Relaxed structures: CsIn4I5

In CsIn4I5, every I atom was replaced by Cl or Br. Each began in the structure of CsIn4I5, and the atoms and the lattice relaxed within its symmetry.

CsIn4I5 (I4/m), relaxed in vdW-DF3-opt2 (Quantum ESPRESSO):
{"group": "I4/m", "cell": {"a": 11.16, "c": 7.104}, "sites": [["Cs", "2a", 0, 0, 0], ["I", "2b", 0, 0, 0.5], ["I", "8h", 0.1013, 0.6822, 0], ["In", "8h", 0.1055, 0.7003, 0.5]]}

CsIn4Cl5 (I4/m), unstable to distortion according to a learned potential, relaxed in PBEsol (our DFT code):
{"group": "I4/m", "cell": {"a": 10.126, "c": 6.441}, "sites": [["Cl", "2b", 0, 0, 0.5], ["Cl", "8h", 0.0924, 0.6742, 0], ["Cs", "2a", 0, 0, 0], ["In", "8h", 0.0981, 0.6979, 0.5]]}

CsIn4Cl5 (I4/m), unstable to distortion according to a learned potential, relaxed in vdW-DF3-opt2 (Quantum ESPRESSO):
{"group": "I4/m", "cell": {"a": 10.196, "c": 6.497}, "sites": [["Cl", "2b", 0, 0, 0.5], ["Cl", "8h", 0.0948, 0.6781, 0], ["Cs", "2a", 0, 0, 0], ["In", "8h", 0.1004, 0.6988, 0.5]]}

CsIn4Br5 (I4/m), relaxed in PBEsol (our DFT code):
{"group": "I4/m", "cell": {"a": 10.478, "c": 6.677}, "sites": [["Br", "2b", 0, 0, 0.5], ["Br", "8h", 0.0985, 0.6786, 0], ["Cs", "2a", 0, 0, 0], ["In", "8h", 0.1024, 0.6989, 0.5]]}

CsIn4Br5 (I4/m), relaxed in vdW-DF3-opt2 (Quantum ESPRESSO):
{"group": "I4/m", "cell": {"a": 10.586, "c": 6.747}, "sites": [["Br", "2b", 0, 0, 0.5], ["Br", "8h", 0.0992, 0.6815, 0], ["Cs", "2a", 0, 0, 0], ["In", "8h", 0.103, 0.6995, 0.5]]}

CsIn4Br5 (I4/m), held on the lattice of CsIn4I5, relaxed in r2SCAN (our DFT code):
{"group": "I4/m", "cell": {"a": 11.3, "c": 7.197}, "sites": [["Br", "2b", 0, 0, 0.5], ["Br", "8h", 0.0745, 0.669, 0], ["Cs", "2a", 0, 0, 0], ["In", "8h", 0.0718, 0.6898, 0.5]]}

CsIn4Br5 (I4/m), held on the lattice of CsIn4I5, relaxed in PBEsol (our DFT code):
{"group": "I4/m", "cell": {"a": 11.019, "c": 7.016}, "sites": [["Br", "2b", 0, 0, 0.5], ["Br", "8h", 0.081, 0.6734, 0], ["Cs", "2a", 0, 0, 0], ["In", "8h", 0.078, 0.6922, 0.5]]}

CsIn4Br5 (I4/m), held on the lattice of CsIn4I5, relaxed in vdW-DF3-opt2 (Quantum ESPRESSO):
{"group": "I4/m", "cell": {"a": 11.159, "c": 7.104}, "sites": [["Br", "2b", 0, 0, 0.5], ["Br", "8h", 0.0863, 0.6763, 0], ["Cs", "2a", 0, 0, 0], ["In", "8h", 0.0834, 0.6928, 0.5]]}
